Monoclinic ZnC2N2S2 from first principles

This crystal was built from CaC2N2S2 (C2/c) by replacing Ca by Zn.

We optimised the atoms and lattice with plane-wave r2SCAN in VASP, keeping the symmetry. We then ran the hybrid B3LYP (VASP) on the result. For comparison we relaxed it with PBEsol (VASP).

Computing times, on virtual CPUs of a shared AMD EPYC server
Method | k-points | One run
r2SCAN (VASP) | 5×5×3 | 3.7 min on 4 CPUs
PBEsol (VASP) | 5×5×3 | 4 min on 1 CPU
mTASK (VASP) | 5×5×3 | 5.9 min on 2 CPUs
r2SCAN+D4 (VASP) | 5×5×3 | 6 min on 2 CPUs
B3LYP (VASP) | 3×3×2 | 2.5 min on 12 CPUs
One run is the wall time to compute the 14-atom cell from scratch, at fixed geometry with those k-points, plus any analysis of its bands, orbitals and charges, which differs between methods.

An atom moved by 0.8 Å as the cell relaxed, so its bonds may not be those that it was built with. The cell's proportions changed by 58% as it relaxed. A machine-learned potential finds that this structure, once disturbed, distorts and gains at least 91 meV per atom. The B3LYP k-mesh misses a band edge, which was reached by a step of 0.09 eV along the r2SCAN bands. The formation energy's elemental references include diamond-cubic C and the S8 molecule. B3LYP is a global hybrid with parameters that were fitted to molecules.

Property | Method and value
Band gap (eV) | r2SCAN gives 2.74, B3LYP gives 3.86, PBEsol gives 2.28
Formation energy (eV/atom) | r2SCAN gives 0.033, PBEsol gives 0.141
Volume per atom (Å³) | r2SCAN gives 17.78, PBEsol gives 17.22
Harmonic-mean electron mass (m_e) | r2SCAN gives 1.079, PBEsol gives 1.124

In r2SCAN the gap is direct; the valence edge is mainly S p and N p; the conduction edge is mainly C p and Zn s. The hybrid HSE06 in the program VASP has no result, as it relaxes the crystal to another structure.

At 0 K, the machine-learned potential PET-OMAD-S finds it unstable, with imaginary vibration at the zone centre (down to 104i cm⁻¹). In r2SCAN it is unstable against its elements.

Monoclinic, C2/c (No. 15), with a = 12.864 Å, b = 5.352 Å, c = 7.236 Å, β = 91.8°
C 8f (0.1012, 0.380, 0.136)
N 8f (0.0653, 0.183, 0.095)
S 8f (0.3481, 0.148, 0.315)
Zn 4e (0, 0.098, 3/4)